Nb2CuZn3 (P63/mmc)

The starting structure is a calculated one from the Alexandria database (agm005682819).

Our DFT code relaxed the cell in r2SCAN, with our DFT code's soft PAW datasets, plane waves to 500 eV, Gaussian smearing of 0.1 eV. That geometry also served for the hybrid HSE06 (our DFT code). A copy was also relaxed with PBEsol (our DFT code) and the machine-learned potential MACE-MPA-0.

Computing times, on virtual CPUs of a shared AMD EPYC server
Method | k-points | One run
r2SCAN (our DFT code) | 8×8×4 | 60 s on 1 CPU
r2SCAN (VASP) | 8×8×4 | not given
PBEsol (our DFT code) | 8×8×4 | 31 s on 1 CPU
r2SCAN+rVV10 (our DFT code) | 8×8×4 | 35 s on 1 CPU
HSE06 (our DFT code) | 8×8×4 | 70 s on 8 CPUs
MACE-MPA-0 | n/a | under 1 s on 1 CPU
One run is the wall time to compute the 12-atom cell from scratch, at fixed geometry with those k-points, plus any analysis of its bands, orbitals and charges, which differs between methods.

HSE06 tends to make a metal's bands too wide and its moments too large, so a GGA is often nearer to measurement. The density of states is a broadened average over interpolated bands, and can be 20% or more from the value at the Fermi level itself.

The crystal is hexagonal (P63/mmc). Its primitive cell in POSCAR format:
Nb2CuZn3
1.0
5.0319 0 0
-2.516 4.3578 0
0 0 7.9012
Cu Zn Nb
2 6 4
Direct
0 0 0
0 0 0.5
0.83 0.66 0.25
0.17 0.34 0.75
0.17 0.83 0.75
0.83 0.17 0.25
0.34 0.17 0.25
0.66 0.83 0.75
0.3333 0.6667 0.0677
0.6667 0.3333 0.9323
0.6667 0.3333 0.5677
0.3333 0.6667 0.4323

Property | r2SCAN | HSE06 | PBEsol | MACE-MPA-0
Formation energy (eV/atom) | −0.157 | n/a | −0.134 | −0.114
Volume per atom (Å³) | 14.44 | n/a | 14.16 | 14.90
Bulk modulus (GPa) | n/a | n/a | 165 | 142
Density of states within 0.4 eV of E_F (states/eV per atom) | 0.81 | 0.64 | 0.84 | n/a
Shear modulus (GPa) | n/a | n/a | 85 | 62
Debye temperature from elasticity (K) | n/a | n/a | 428 | 372
Highest phonon at Γ (cm⁻¹) | n/a | n/a | 323 | 287

It has no band gap in r2SCAN, and the states at the Fermi level are mainly Nb d. It has none in HSE06 either.

At 0 K, PBEsol finds no imaginary vibration at the zone centre.